Computed properties of PrY3Cu8P8 (I4mm)

This crystal was built from LaCu2P2 (P4/nmm) by replacing La by Y, then replacing 25% of the Y by Pr in an ordered pattern.

Method
PBEsol: plane-wave DFT (VASP), gave the structure
PET-OMat-S: machine-learned potential, relaxed for itself
r2SCAN: meta-GGA DFT (VASP), at the PBEsol geometry

Computing times, on virtual CPUs of a shared Intel Xeon server
Method | k-points | One run
PBEsol (VASP) | 5×5×5 | 18 min on 16 CPUs
r2SCAN (VASP) | 5×5×5 | 54 min on 16 CPUs
PET-OMat-S | n/a | under 1 s on 1 CPU
One run is the wall time to compute the 20-atom cell from scratch, at fixed geometry with those k-points, plus any analysis of its bands, orbitals and charges, which differs between methods.

The formation energy's elemental references include orthorhombic P. PBEsol: Without U the 4f levels lie too near the Fermi level. r2SCAN: Without U the 4f levels lie too near the Fermi level. The spins were started parallel, and another order may lie lower.

Structure
The crystal is tetragonal (I4mm). Its primitive cell in extended XYZ format, in Å:
20
Lattice="-4.061 4.061 0 -4.061 -4.061 0 4.061 0 9.2718" pbc="T T T"
P -0.004 0 4.646
P -4.057 0 4.646
P -2.03 -2.026 4.646
P -2.03 2.026 4.646
P 2.03 0 8.015
P -2.03 0 8.027
P -4.061 -2.03 1.261
P -4.061 2.03 1.261
Cu 4.046 0 9.256
Cu 0.015 0 9.256
Cu 2.03 -2.015 9.256
Cu 2.03 2.015 9.256
Cu 2.03 0 5.786
Cu -2.03 0 5.79
Cu -4.061 -2.03 3.506
Cu -4.061 2.03 3.506
Pr -6.091 0 2.394
Y -2.03 0 2.367
Y 0 2.03 6.872
Y 0 -2.03 6.872

Properties
Method | Formation energy (eV/atom) | Spin moment per atom (μB) | Volume per atom (Å³) | Bulk modulus (GPa)
PBEsol | −0.696 | 0.11 | 15.29 | n/a
PET-OMat-S | −0.645 | n/a | 15.95 | 105
r2SCAN | n/a | 0.12 | n/a | n/a

It has no band gap in PBEsol, and the states at the Fermi level are mainly Pr f.

Stability
At 0 K, PET-OMat-S finds it unstable, with imaginary vibration in a supercell of 80 atoms (down to 28i cm⁻¹).